Relaxed structures: CaMg2As2

In CaMg2As2, every Ca atom was replaced by Sr or Ba. Each began in the structure of CaMg2As2, and the atoms and the lattice relaxed within its symmetry.

CaMg2As2 (P-3m1), relaxed in LDA (Quantum ESPRESSO):
{"group": "P-3m1", "cell": {"a": 4.288, "c": 6.939}, "sites": [["As", "2d", "1/3", "2/3", 0.2455], ["Ca", "1a", 0, 0, 0], ["Mg", "2d", "1/3", "2/3", 0.635]]}

CaMg2As2 (P-3m1), relaxed in r2SCAN+D4 (VASP):
{"group": "P-3m1", "cell": {"a": 4.333, "c": 7.093}, "sites": [["As", "2d", "1/3", "2/3", 0.2509], ["Ca", "1a", 0, 0, 0], ["Mg", "2d", "1/3", "2/3", 0.6337]]}

SrMg2As2 (P-3m1), relaxed in LDA (Quantum ESPRESSO):
{"group": "P-3m1", "cell": {"a": 4.351, "c": 7.244}, "sites": [["As", "2d", "1/3", "2/3", 0.2583], ["Mg", "2d", "1/3", "2/3", 0.6296], ["Sr", "1a", 0, 0, 0]]}

SrMg2As2 (P-3m1), relaxed in r2SCAN+D4 (VASP):
{"group": "P-3m1", "cell": {"a": 4.399, "c": 7.392}, "sites": [["As", "2d", "1/3", "2/3", 0.2628], ["Mg", "2d", "1/3", "2/3", 0.6283], ["Sr", "1a", 0, 0, 0]]}

BaMg2As2 (P-3m1), relaxed in PBEsol (GPAW):
{"group": "P-3m1", "cell": {"a": 4.469, "c": 7.67}, "sites": [["As", "2d", "1/3", "2/3", 0.2708], ["Ba", "1a", 0, 0, 0], ["Mg", "2d", "1/3", "2/3", 0.6238]]}

BaMg2As2 (P-3m1), relaxed in r2SCAN+D4 (VASP):
{"group": "P-3m1", "cell": {"a": 4.466, "c": 7.732}, "sites": [["As", "2d", "1/3", "2/3", 0.2742], ["Ba", "1a", 0, 0, 0], ["Mg", "2d", "1/3", "2/3", 0.6226]]}

SrMg2As2 (P-3m1), held on the lattice of CaMg2As2, relaxed in PBEsol (GPAW):
{"group": "P-3m1", "cell": {"a": 4.338, "c": 7.041}, "sites": [["As", "2d", "1/3", "2/3", 0.2549], ["Mg", "2d", "1/3", "2/3", 0.6315], ["Sr", "1a", 0, 0, 0]]}

SrMg2As2 (P-3m1), held on the lattice of CaMg2As2, relaxed in LDA (Quantum ESPRESSO):
{"group": "P-3m1", "cell": {"a": 4.288, "c": 6.939}, "sites": [["As", "2d", "1/3", "2/3", 0.254], ["Mg", "2d", "1/3", "2/3", 0.632], ["Sr", "1a", 0, 0, 0]]}

SrMg2As2 (P-3m1), held on the lattice of CaMg2As2, relaxed in r2SCAN+D4 (VASP):
{"group": "P-3m1", "cell": {"a": 4.333, "c": 7.093}, "sites": [["As", "2d", "1/3", "2/3", 0.2588], ["Mg", "2d", "1/3", "2/3", 0.6305], ["Sr", "1a", 0, 0, 0]]}
